Relaxed structures: Sc3Ru2PdIn3

Films of Sc3Ru2PdIn3 with (10-10) faces were cut to different thicknesses. Each has the bulk's composition, and bare surfaces. Indices refer to the conventional cell of the ordered crystal (P-62m). The in-plane lattice was held at the bulk's, and all atoms relaxed.

Sc3Ru2PdIn3 (P-62m), relaxed in PBEsol:
{"group": "P-62m", "cell": {"a": 7.561, "c": 3.353}, "sites": [["In", "3g", 0, 0.2784, 0.5], ["Pd", "1a", 0, 0, 0], ["Ru", "2d", "1/3", "2/3", 0.5], ["Sc", "3f", 0, 0.6015, 0]]}

The (10-10) surface of Sc3Ru2PdIn3 (P-62m), 6.6 Å film, relaxed in r2SCAN:
9
Lattice="7.6133 0 0 0 3.3884 0 0 0 18.2275" pbc="T T F"
Sc 5.702 0 6.617
In 2.712 1.694 7.059
Ru 7.538 1.694 7.055
Sc 0.602 0 9.114
Pd 3.629 0 9.114
In 5.739 1.694 9.114
In 2.712 1.694 11.168
Ru 7.538 1.694 11.172
Sc 5.702 0 11.611

The (10-10) surface of Sc3Ru2PdIn3 (P-62m), 6.6 Å film, relaxed in PBEsol:
9
Lattice="7.5614 0 0 0 3.3528 0 0 0 18.2275" pbc="T T F"
Sc 5.665 0 6.629
In 2.688 1.676 7.062
Ru 7.488 1.676 7.074
Sc 0.612 0 9.114
Pd 3.596 0 9.114
In 5.698 1.676 9.114
In 2.688 1.676 11.165
Ru 7.488 1.676 11.153
Sc 5.665 0 11.599

The (10-10) surface of Sc3Ru2PdIn3 (P-62m), 13.2 Å film, relaxed in r2SCAN:
18
Lattice="7.6133 0 0 0 3.3884 0 0 0 24.8129" pbc="T T F"
Sc 5.771 0 6.708
In 2.68 1.694 6.872
Ru 7.577 1.694 7.192
Pd 3.685 0 8.845
Sc 0.663 0 9.207
In 5.789 1.694 9.273
In 2.78 1.694 10.814
Ru 7.603 1.694 11.391
Sc 5.325 0 11.823
Sc 1.518 0 12.989
Ru 3.797 1.694 13.422
In 6.587 1.694 13.999
In 1.982 1.694 15.54
Sc 4.469 0 15.606
Pd 7.492 0 15.968
Ru 3.77 1.694 17.621
In 6.486 1.694 17.941
Sc 1.964 0 18.105

The (10-10) surface of Sc3Ru2PdIn3 (P-62m), 13.2 Å film, relaxed in PBEsol:
18
Lattice="7.5614 0 0 0 3.3528 0 0 0 24.8129" pbc="T T F"
Sc 5.714 0 6.749
In 2.647 1.676 6.904
Ru 7.517 1.676 7.226
Pd 3.662 0 8.865
Sc 0.672 0 9.225
In 5.755 1.676 9.301
In 2.769 1.676 10.832
Ru 7.56 1.676 11.392
Sc 5.292 0 11.83
Sc 1.511 0 12.983
Ru 3.779 1.676 13.421
In 6.55 1.676 13.981
In 1.974 1.676 15.512
Sc 4.453 0 15.588
Pd 7.443 0 15.947
Ru 3.736 1.676 17.587
In 6.428 1.676 17.908
Sc 1.933 0 18.064

The (10-10) surface of Sc3Ru2PdIn3 (P-62m), 19.8 Å film, relaxed in r2SCAN:
27
Lattice="7.6133 0 0 0 3.3884 0 0 0 31.3983" pbc="T T F"
Sc 5.799 0 6.728
In 2.68 1.694 6.867
Ru 7.591 1.694 7.236
Pd 3.697 0 8.832
Sc 0.686 0 9.238
In 5.793 1.694 9.298
In 2.798 1.694 10.831
Ru 0.044 1.694 11.36
Sc 5.259 0 11.816
Sc 1.535 0 13.034
Ru 3.756 1.694 13.479
In 6.533 1.694 13.889
Sc 4.545 0 15.699
Pd 7.601 0 15.699
In 2.098 1.694 15.699
In 6.533 1.694 17.509
Ru 3.756 1.694 17.92
Sc 1.535 0 18.364
Sc 5.259 0 19.582
Ru 0.044 1.694 20.038
In 2.798 1.694 20.568
In 5.793 1.694 22.1
Sc 0.686 0 22.16
Pd 3.697 0 22.566
Ru 7.591 1.694 24.162
In 2.68 1.694 24.531
Sc 5.799 0 24.67

The (10-10) surface of Sc3Ru2PdIn3 (P-62m), 19.8 Å film, relaxed in PBEsol:
27
Lattice="7.5614 0 0 0 3.3528 0 0 0 31.3983" pbc="T T F"
Sc 5.732 0 6.788
In 2.647 1.676 6.929
Ru 7.524 1.676 7.28
Pd 3.672 0 8.884
Sc 0.69 0 9.273
In 5.759 1.676 9.342
In 2.779 1.676 10.872
Ru 0.043 1.676 11.386
Sc 5.229 0 11.839
Sc 1.527 0 13.057
Ru 3.741 1.676 13.493
In 6.494 1.676 13.897
Sc 4.529 0 15.699
Pd 7.559 0 15.699
In 2.099 1.676 15.699
In 6.494 1.676 17.501
Ru 3.741 1.676 17.905
Sc 1.527 0 18.342
Sc 5.229 0 19.559
Ru 0.043 1.676 20.013
In 2.779 1.676 20.526
Sc 0.69 0 22.125
In 5.759 1.676 22.056
Pd 3.672 0 22.515
Ru 7.524 1.676 24.118
In 2.647 1.676 24.469
Sc 5.732 0 24.61
